Relaxed structures: NaFe4Sb12

In NaFe4Sb12, one Fe atom in 8 was replaced by Mn or Cu. All runs used one cell of 34 atoms, in which the atoms and the lattice relaxed.

Mn substituting for Fe in NaFe4Sb12 (Im-3), 1 in 8, spin-polarized, relaxed in PBEsol:
{"group": "R-3", "cell": {"a": 12.874, "c": 15.722}, "sites": [["Fe", "3b", 0, 0, 0.5], ["Fe", "9d", 0, 0.5, 0.5], ["Fe", "9e", 0, 0.5, 0], ["Mn", "3a", 0, 0, 0], ["Na", "6c", 0, 0, 0.248], ["Sb", "18f", 0.0037, 0.8348, 0.585], ["Sb", "18f", 0.0045, 0.8302, 0.0863], ["Sb", "18f", 0.0569, 0.276, 0.1928], ["Sb", "18f", 0.057, 0.2754, 0.6931]]}

Cu substituting for Fe in NaFe4Sb12 (Im-3), 1 in 8, spin-polarized, relaxed in PBEsol:
{"group": "R-3", "cell": {"a": 12.848, "c": 15.74}, "sites": [["Cu", "3a", 0, 0, 0], ["Fe", "3b", 0, 0, 0.5], ["Fe", "9d", 0, 0.5, 0.5], ["Fe", "9e", 0, 0.5, 0], ["Na", "6c", 0, 0, 0.2486], ["Sb", "18f", 0.004, 0.8351, 0.5851], ["Sb", "18f", 0.0056, 0.8281, 0.0862], ["Sb", "18f", 0.0568, 0.276, 0.1937], ["Sb", "18f", 0.0569, 0.275, 0.6933]]}
